Orthorhombic TiVB4 from first principles

TiVB4 was derived from TaVB4 (Immm) by replacing Ta by Ti.

Method
r2SCAN: meta-GGA DFT (our DFT code), gave the structure
HSE06: hybrid DFT (our DFT code), relaxed for itself

Computing times, on virtual CPUs of a shared AMD EPYC server
Method | k-points | One run
r2SCAN (our DFT code) | 13×13×13 | 59 s on 1 CPU
r2SCAN+SOC (our DFT code) | 13×13×13 | 2.1 min on 2 CPUs
HSE06 (our DFT code) | 11×11×11 | 38 s on 6 CPUs
HISS (our DFT code) | 11×11×11 | 40 s on 6 CPUs
RPA@r2SCAN (VASP) | n/a | not given
One run is the wall time to compute the 6-atom cell from scratch, at fixed geometry with those k-points, plus any analysis of its bands, orbitals and charges, which differs between methods. The RPA's time for a cell covers about twenty starts of its program, on the primitive cell and several k-meshes, which count as one run.

The plasma energy is the unscreened one, from the bands' slopes on the Fermi surface, which was sampled on a fine grid of its own, and not on the k-mesh. It is not the plasmon's energy, which is shifted by transitions between bands. Among metals that have been measured, Drude fits to optical data mostly come within 10% of such values for simple and noble metals. They are up to about 40% lower for transition metals and their compounds, and lower still for strongly correlated ones. The mean over directions is a root mean square. The resistivity is only the part that phonons cause in a perfect, ordered crystal, by the Boltzmann equation with harmonic phonons and no thermal expansion. In tests, half of 74 compounds measured 1.1 to 2 times r2SCAN's value, or 1.2 to 2.1 times PBEsol's, in part from their defects. A quarter measured more, carbides often several times as much, and a few about a third less than was computed. The mean over directions is the inverse of the mean conductivity, and is near a polycrystal's value. HSE06 tends to make a metal's bands too wide and its moments too large, so a GGA is often nearer to measurement.

Structure
The crystal is orthorhombic (Immm). Its primitive cell in JSON:
{"lattice_angstrom": [[-1.5034, 2.601, 3.1141], [1.5034, -2.601, 3.1141], [1.5034, 2.601, -3.1141]], "species": ["B", "B", "B", "B", "V", "Ti"], "fractional": [[0.5827, 0.2492, 0.3335], [0.4173, 0.7508, 0.6665], [0.9157, 0.2492, 0.6665], [0.0843, 0.7508, 0.3335], [0.5, 0.5, 0.0], [0.0, 0.0, 0.0]]}

Properties
Property | Method and value
Formation energy (eV/atom) | r2SCAN gives −0.942, HSE06 gives −0.979
Volume per atom (Å³) | r2SCAN gives 8.12, HSE06 gives 7.99
Resistivity from phonons at 300 K (mean over directions), in μΩ cm | r2SCAN gives 7.5
Drude plasma energy (mean over directions), in eV | r2SCAN gives 5.40

It has no band gap in r2SCAN, and the states at the Fermi level are mainly V d and Ti d. It has none in HSE06 or HISS either.

Stability
At 0 K, r2SCAN finds no imaginary vibration in a supercell of 750 atoms. The RPA's numerical error is about 5 meV per atom in a crystal with a clear gap and 15 in one without, or at times three times that, so it doesn't resolve smaller differences. In RPA@r2SCAN (VASP), at the r2SCAN geometry, this crystal's formation energy from the elements is −0.883 eV/atom.